Relaxed structures: InBPSb

In InBPSb at 3 GPa, every B atom was replaced by Al or Ga. Each began in the structure of InBPSb, and the atoms and the lattice relaxed at 3 GPa within its symmetry.

InBPSb (R3m), at 3 GPa, relaxed in optB88-vdW (SIESTA):
{"group": "R3m", "cell": {"a": 3.93, "c": 19.703}, "sites": [["B", "3a", 0, 0, 0.8835], ["In", "3a", 0, 0, 0.3703], ["P", "3a", 0, 0, 0.9835], ["Sb", "3a", 0, 0, 0.5127]]}

InAlPSb (R3m), at 3 GPa, relaxed in PBEsol (VASP):
{"group": "R3m", "cell": {"a": 4.197, "c": 20.439}, "sites": [["Al", "3a", 0, 0, 0.1177], ["In", "3a", 0, 0, 0.632], ["P", "3a", 0, 0, 0.0037], ["Sb", "3a", 0, 0, 0.4966]]}

InAlPSb (R3m), at 3 GPa, relaxed in r2SCAN (VASP):
{"group": "R3m", "cell": {"a": 4.212, "c": 20.521}, "sites": [["Al", "3a", 0, 0, 0.8823], ["In", "3a", 0, 0, 0.3682], ["P", "3a", 0, 0, 0.9958], ["Sb", "3a", 0, 0, 0.5037]]}

InGaPSb (R3m), at 3 GPa, relaxed in PBEsol (VASP):
{"group": "R3m", "cell": {"a": 4.174, "c": 20.423}, "sites": [["Ga", "3a", 0, 0, 0.882], ["In", "3a", 0, 0, 0.3682], ["P", "3a", 0, 0, 0.9958], ["Sb", "3a", 0, 0, 0.5039]]}

InGaPSb (R3m), at 3 GPa, relaxed in r2SCAN (VASP):
{"group": "R3m", "cell": {"a": 4.192, "c": 20.519}, "sites": [["Ga", "3a", 0, 0, 0.8821], ["In", "3a", 0, 0, 0.3683], ["P", "3a", 0, 0, 0.9956], ["Sb", "3a", 0, 0, 0.504]]}

InGaPSb (R3m), at 3 GPa, relaxed in optB88-vdW (SIESTA):
{"group": "R3m", "cell": {"a": 4.254, "c": 20.793}, "sites": [["Ga", "3a", 0, 0, 0.1183], ["In", "3a", 0, 0, 0.6315], ["P", "3a", 0, 0, 0.0042], ["Sb", "3a", 0, 0, 0.4961]]}
